Relaxed structures: Sn2TeSe6

In Sn2TeSe6, every Sn atom was replaced by V, Ge or Pb. Each began in the structure of Sn2TeSe6, and the atoms and the lattice relaxed within its symmetry.

Sn2TeSe6 (C2/m), relaxed in rev-vdW-DF2 (VASP):
{"group": "C2/m", "cell": {"a": 16.512, "b": 3.9, "c": 7.693, "beta": 101.92}, "sites": [["Se", "4i", 0.0034, 0.5, 0.7357], ["Se", "4i", 0.1632, 0, 0.5852], ["Se", "4i", 0.1747, 0, 0.085], ["Sn", "4i", 0.1672, 0.5, 0.3345], ["Te", "2a", 0, 0, 0]]}

V2TeSe6 (C2/m), spin-polarized, relaxed in rev-vdW-DF2 (VASP):
{"group": "C2/m", "cell": {"a": 16.288, "b": 3.492, "c": 7.421, "beta": 104.12}, "sites": [["Se", "4i", 0.0195, 0.5, 0.2954], ["Se", "4i", 0.1666, 0, 0.6031], ["Se", "4i", 0.1755, 0, 0.1183], ["Te", "2a", 0, 0, 0], ["V", "4i", 0.1813, 0.5, 0.37]]}

Ge2TeSe6 (C2/m), relaxed in rev-vdW-DF2 (VASP):
{"group": "C2/m", "cell": {"a": 16.157, "b": 3.723, "c": 7.492, "beta": 102.86}, "sites": [["Ge", "4i", 0.1693, 0.5, 0.3442], ["Se", "4i", 0.0009, 0.5, 0.2784], ["Se", "4i", 0.167, 0, 0.5861], ["Se", "4i", 0.1778, 0, 0.1024], ["Te", "2a", 0, 0, 0]]}

Pb2TeSe6 (C2/m), unstable to distortion according to a learned potential, relaxed in rev-vdW-DF2 (VASP):
{"group": "C2/m", "cell": {"a": 13.76, "b": 4.061, "c": 8.985, "beta": 90.19}, "sites": [["Pb", "4i", 0.1543, 0.5, 0.6672], ["Se", "4i", 0.0658, 0.5, 0.22], ["Se", "4i", 0.1198, 0, 0.3885], ["Se", "4i", 0.1885, 0, 0.8788], ["Te", "2a", 0, 0, 0]]}

Ge2TeSe6 (C2/m), held on the lattice of Sn2TeSe6, relaxed in r2SCAN+rVV10 (VASP):
{"group": "C2/m", "cell": {"a": 16.65, "b": 3.872, "c": 7.756, "beta": 103.07}, "sites": [["Ge", "4i", 0.1711, 0.5, 0.3413], ["Se", "4i", 0.011, 0.5, 0.27], ["Se", "4i", 0.1711, 0, 0.5743], ["Se", "4i", 0.1755, 0, 0.1129], ["Te", "2a", 0, 0, 0]]}

Ge2TeSe6 (C2/m), held on the lattice of Sn2TeSe6, relaxed in rev-vdW-DF2 (VASP):
{"group": "C2/m", "cell": {"a": 16.453, "b": 3.905, "c": 7.726, "beta": 101.99}, "sites": [["Ge", "4i", 0.1706, 0.5, 0.3427], ["Se", "4i", 0.0061, 0.5, 0.2708], ["Se", "4i", 0.1681, 0, 0.5776], ["Se", "4i", 0.1779, 0, 0.111], ["Te", "2a", 0, 0, 0]]}
